Relaxed structures: SnIrO4

Films of SnIrO4 with (110) faces were cut to different thicknesses. Each has the bulk's composition, and bare surfaces. Indices refer to the conventional cell of the ordered crystal (I41md). On the tetragonal axes of the simpler crystal in which Sn and Ir aren't told apart, (110) is of the type {100}. The in-plane lattice was held at the bulk's, and all atoms relaxed.

The (110) surface of SnIrO4 (I41md), 4.6 Å film, relaxed in PBEsol (VASP):
12
Lattice="5.6301 0 0 -1.97 5.2742 0 0 0 17.1262" pbc="T T F"
O 0.092 1.666 6.416
O 2.153 4.517 6.469
Sn 1.622 2.725 7.299
Ir 5.554 0.056 7.481
O 3.671 3.425 8.128
O 1.688 0.796 8.155
O 4.656 0.788 8.998
O 0.703 3.433 8.971
Ir 4.569 2.693 9.645
Sn 2.607 0.088 9.828
O 3.138 1.88 10.657
O -0.893 4.303 10.71

The (110) surface of SnIrO4 (I41md), 6.9 Å film, relaxed in PBEsol (VASP):
18
Lattice="5.6301 0 0 -1.97 5.2742 0 0 0 19.4389" pbc="T T F"
O 0.362 1.413 6.309
O 2.342 4.337 6.36
Sn 1.756 2.619 7.283
Ir 3.605 5.264 7.519
O 3.507 3.522 8.411
O 1.515 0.927 8.486
O 4.402 0.994 8.682
O 0.554 3.524 8.671
Ir -0.945 2.694 9.719
Sn 0.843 5.272 9.719
O 3.191 1.835 10.757
O -0.692 4.389 10.768
O 0.242 1.881 11.028
O 2.168 4.381 10.953
Ir 1.84 2.582 11.92
Sn 3.669 5.198 12.156
O 1.414 1.075 13.079
O 3.028 3.471 13.13

The (110) surface of SnIrO4 (I41md), 9.3 Å film, relaxed in PBEsol (VASP):
24
Lattice="5.6301 0 0 -1.97 5.2742 0 0 0 21.7516" pbc="T T F"
O 0.224 1.454 6.324
O 2.276 4.348 6.367
Sn 1.671 2.629 7.262
Ir 3.563 5.248 7.51
O 1.53 0.895 8.37
O 3.527 3.494 8.37
O 0.583 3.529 8.736
O 4.447 0.96 8.756
Sn 2.755 0.065 9.726
Ir -0.95 2.698 9.719
O 3.11 1.879 10.701
O -0.775 4.448 10.692
O 0.295 1.879 11.05
O 2.04 4.448 11.059
Sn 5.57 0.065 12.025
Ir 1.865 2.698 12.033
O 1.632 0.96 12.996
O 3.398 3.529 13.015
O 4.345 0.895 13.382
O 0.712 3.494 13.382
Ir 0.748 5.248 14.242
Sn 4.486 2.629 14.49
O 3.039 1.454 15.428
O -0.539 4.348 15.385
